Computed properties of Ti2NbN3 (I4/mmm)

The starting structure is that of TiN (Fm-3m), with 1/3 of the Ti replaced by Nb in one ordered arrangement.

Method
We optimised the atoms and lattice with plane-wave PBE in Quantum ESPRESSO, keeping the symmetry. For comparison we relaxed it with the machine-learned potential PET-OMat-S.

Computing times, on virtual CPUs of a shared server
Method | k-points | One run
PBE (Quantum ESPRESSO) | 12×12×12 | 86 s on 6 CPUs
PET-OMat-S | n/a | under 1 s on 1 CPU
One run is the wall time to compute the 6-atom cell from scratch, at fixed geometry with those k-points, plus any analysis of its bands, orbitals and charges, which differs between methods.

The density of states is a broadened average over interpolated bands, and can be 20% or more from the value at the Fermi level itself.

Structure
data_Ti2NbN3
_symmetry_space_group_name_H-M 'I4/mmm'
_symmetry_Int_Tables_number 139
_cell_length_a 3.053
_cell_length_b 3.053
_cell_length_c 12.91
_cell_angle_alpha 90
_cell_angle_beta 90
_cell_angle_gamma 90
loop_
_atom_site_label
_atom_site_fract_x
_atom_site_fract_y
_atom_site_fract_z
N1 0 0 0.3306
N2 0 0 0
Ti1 0 0 0.1687
Nb1 0 0 0.5

Stability
At 0 K, PET-OMat-S finds it unstable, with imaginary vibration at the zone centre (down to 120i cm⁻¹).

Properties
Property | PBE | PET-OMat-S
Formation energy (eV/atom) | −1.488 | −1.480
Volume per atom (Å³) | 10.03 | 10.15
Bulk modulus (GPa) | n/a | 273
Density of states at E_F (states/eV per atom) | 0.44 | n/a

It has no band gap in PBE, and the states at the Fermi level are mainly Ti d and Nb d.